Relaxed structures: Al2PAs

In Al2PAs, one As atom in 18 (site 2 of 3) was replaced by Sn or Te. All runs used one cell of 72 atoms, in which the atoms and the lattice relaxed.

Sn substituting for As (site 2 of 3) in Al2PAs (Cm), 1 in 18, relaxed in PBEsol:
72
Lattice="7.9968 5.8841 6.4519 -7.9968 5.8841 -6.4519 -4.5985 0 12.9395" pbc="T T T"
Al -5.661 5.888 -3.244
P -3.451 5.861 -2.359
Al -3.382 1.961 -0.057
Al -3.41 5.869 0.003
Al -0.027 3.944 0.063
Al -10.243 5.903 0.075
Al 0.044 7.845 0.101
Al -0.027 11.747 0.063
P -1.149 1.961 0.783
As -4.585 3.896 0.816
P -7.993 5.892 0.845
P -1.161 5.901 0.8
As -4.584 7.845 0.812
P -1.161 9.79 0.8
Al -1.159 1.961 3.159
Al 2.336 3.919 3.208
Al -7.967 5.889 3.23
Al -1.159 5.883 3.172
Al 2.349 7.845 3.224
Al -1.159 9.808 3.172
Al -4.605 3.895 3.255
Al -4.602 7.845 3.253
As 1.133 1.961 4.024
P -5.706 5.867 3.989
As 1.137 5.884 4.028
P 4.588 7.845 4.015
As 1.137 9.807 4.028
As -2.299 3.919 4.069
P 4.546 3.946 4.093
As -2.299 7.845 4.072
Al -5.546 5.849 6.34
Al -5.546 9.842 6.34
Al -5.7 1.961 6.431
Al 1.095 1.961 6.479
Al -2.246 3.903 6.527
Al 4.587 3.938 6.455
Al 1.086 5.883 6.481
Al -2.25 7.845 6.527
Al 1.086 9.808 6.481
P -3.455 1.961 7.232
P 0.004 3.915 7.297
As -6.889 3.975 7.286
P -10.382 5.861 7.312
P -3.369 5.867 7.267
As 3.412 5.911 7.268
Sn -6.966 7.845 7.343
P -0.001 7.845 7.297
P -3.369 9.823 7.267
Al -3.491 1.961 9.601
Al -3.47 5.887 9.648
Al -3.47 9.804 9.648
Al 0.03 3.918 9.681
Al 3.391 5.912 9.707
Al 0.032 7.845 9.679
Al -6.916 3.944 9.753
Al -6.917 7.845 9.915
As -1.21 1.961 10.447
P 2.291 3.94 10.44
As -4.607 3.923 10.537
As -1.166 5.883 10.494
As 5.697 5.888 10.521
P 2.258 7.845 10.511
As -1.166 9.808 10.494
As -4.571 7.845 10.599
Al -1.384 1.961 12.893
Al -1.236 5.868 12.945
Al -1.236 9.823 12.945
As 1.107 5.832 13.738
P -2.385 3.946 13.764
P -2.289 7.845 13.786
Al 1.081 5.863 16.205
As 3.389 5.884 16.989

Te substituting for As (site 2 of 3) in Al2PAs (Cm), 1 in 18, relaxed in PBEsol:
72
Lattice="7.9649 5.9252 6.4456 -7.9649 5.9252 -6.4456 -4.5407 0 12.8779" pbc="T T T"
Al -7.973 5.919 -6.376
Al -5.65 5.928 -3.23
P -3.425 5.899 -2.397
Al -3.365 1.975 -0.044
Al -3.378 5.917 -0.017
Al -3.378 9.883 -0.017
Al -0.008 3.956 0.069
Al -10.204 5.938 0.052
Al 0.02 7.9 0.083
P -1.129 1.975 0.783
As -4.555 3.939 0.796
P -7.955 5.926 0.817
P -1.134 5.931 0.783
As -4.552 7.9 0.799
P -1.134 9.87 0.783
Al -1.155 1.975 3.153
Al -4.581 3.933 3.239
Al 2.315 3.948 3.216
Al -7.91 5.911 3.191
Al -1.149 5.921 3.154
Al -4.572 7.9 3.245
Al 2.337 7.9 3.207
Al -1.149 9.879 3.154
As 1.134 1.975 4.018
As -2.278 3.95 4.044
P 4.54 3.976 4.049
P -5.672 5.918 3.984
As 1.142 5.929 4.01
As -2.271 7.9 4.041
P 4.562 7.9 4.026
As 1.142 9.871 4.01
Al -5.533 5.749 6.324
Al -5.638 1.975 6.392
Al 1.089 1.975 6.469
Al -2.239 3.937 6.497
Al 1.084 5.927 6.459
Al -2.242 7.9 6.49
Al 1.084 9.874 6.459
P -3.401 1.975 7.211
P -3.361 5.918 7.227
As 3.41 5.937 7.242
Te -6.824 7.9 7.242
P -3.361 9.882 7.227
As -6.837 3.929 7.251
P 0.01 3.949 7.263
P -10.258 5.901 7.267
P 0.004 7.9 7.26
Al -3.432 1.975 9.577
Al 0.055 3.964 9.637
Al -3.422 5.912 9.598
Al 0.059 7.9 9.634
Al -3.422 9.889 9.598
Al -6.848 3.944 9.703
Al 3.384 5.943 9.684
Al -6.86 7.9 9.919
As -1.132 1.975 10.414
P 2.293 3.957 10.43
As -1.131 5.93 10.447
As -1.131 9.87 10.447
As -4.543 3.945 10.49
As 5.687 5.926 10.489
As -4.513 7.9 10.502
P 2.279 7.9 10.466
Al -1.402 1.975 12.826
Al 2.432 4.127 12.77
Al -1.194 5.932 12.891
Al -1.194 9.869 12.891
P -2.293 3.975 13.712
As 1.128 5.947 13.696
P -2.263 7.9 13.709
Al 1.117 5.932 16.149
As 3.422 5.93 16.936
